Trigonal Hg5SSe4 from first principles

The starting structure is that of Cd5STe4 (R3m), with Te replaced by Se and Cd replaced by Hg.

How was it computed?
The geometry is from PBEsol (VASP, 450 eV cutoff) under symmetry constraints. Values from the machine-learned potential PET-MAD-S 1.6 follow a separate relaxation.

Computing times, on virtual CPUs of a shared server
Method | k-points | One run
PBEsol (VASP) | 7×7×7 | 6 min on 1 CPU
r2SCAN (VASP) | 7×7×7 | 16 min on 4 CPUs
PET-MAD-S 1.6 | n/a | under 1 s on 1 CPU
One run is the wall time to compute the 10-atom cell from scratch, at fixed geometry with those k-points, plus any analysis of its bands, orbitals and charges, which differs between methods.

The formation energy's elemental references include the S8 molecule.

Where are the atoms?
{"space_group": "R3m (No. 160, hexagonal axes)", "abc_angstrom": [4.308, 4.308, 52.812], "angles": [90, 90, 120], "sites": [["S", "3a", 0, 0, 0.9495], ["Se", "3a", 0, 0, 0.5516], ["Se", "3a", 0, 0, 0.1507], ["Se", "3a", 0, 0, 0.7497], ["Se", "3a", 0, 0, 0.3487], ["Hg", "3a", 0, 0, 0.9978], ["Hg", "3a", 0, 0, 0.6022], ["Hg", "3a", 0, 0, 0.201], ["Hg", "3a", 0, 0, 0.7999], ["Hg", "3a", 0, 0, 0.3989]]}

What does the calculation predict?
Property | Method and value
Formation energy (eV/atom) | PBEsol gives −0.190, PET-MAD-S 1.6 gives −0.247
Volume per atom (Å³) | PBEsol gives 28.30, PET-MAD-S 1.6 gives 29.06
Bulk modulus (GPa) | PBEsol gives 53, PET-MAD-S 1.6 gives 47
Shear modulus (GPa) | PBEsol gives 14, PET-MAD-S 1.6 gives 13
Debye temperature from elasticity (K) | PBEsol gives 149, PET-MAD-S 1.6 gives 139

It has no band gap in PBEsol.

What is known of its stability?
At 0 K, PBEsol finds no imaginary vibration at the zone centre.